Computed properties of TiNbMo (Fmm2)

This crystal was modelled from TiWMo (Fmm2; itself made from Mo by substitution) by replacing W by Nb.

How was it computed?
We optimised the atoms and lattice with plane-wave PBEsol in Quantum ESPRESSO, keeping the symmetry. For comparison we relaxed it with the machine-learned potential MACE-MPA-0.

Computing times, on virtual CPUs of a shared server
Method | k-points | One run
PBEsol (Quantum ESPRESSO) | 14×14×14 | 94 s on 8 CPUs
SCAN (VASP) | 14×14×14 | not given
MACE-MPA-0 | n/a | under 1 s on 1 CPU
One run is the wall time to compute the 3-atom cell from scratch, at fixed geometry with those k-points, plus any analysis of its bands, orbitals and charges, which differs between methods.

The density of states is a broadened average over interpolated bands, and can be 20% or more from the value at the Fermi level itself. The Fermi velocity is from interpolated bands, which at times puts it 10 to 20% too low.

Where are the atoms?
The crystal is orthorhombic, Fmm2 (No. 42), with a = 3.179 Å, b = 4.627 Å, c = 13.239 Å. Its sites are Ti 4a (0, 0, 0.0064); Mo 4a (0, 0, 0.6648); Nb 4a (0, 0, 0.3289).

What does the calculation predict?
Property | Method and value
Formation energy (eV/atom) | PBEsol gives −0.040, MACE-MPA-0 gives −0.036
Volume per atom (Å³) | PBEsol gives 16.23, MACE-MPA-0 gives 16.92
Bulk modulus (GPa) | MACE-MPA-0 gives 163
Density of states at E_F (states/eV per atom) | PBEsol gives 1.24
Mean Fermi velocity (10⁵ m/s) | PBEsol gives 3.6

It has no band gap in PBEsol, and the states at the Fermi level are mainly Ti d and Nb d.

What is known of its stability?
At 0 K, MACE-MPA-0 finds no imaginary vibration in a supercell of 12 atoms.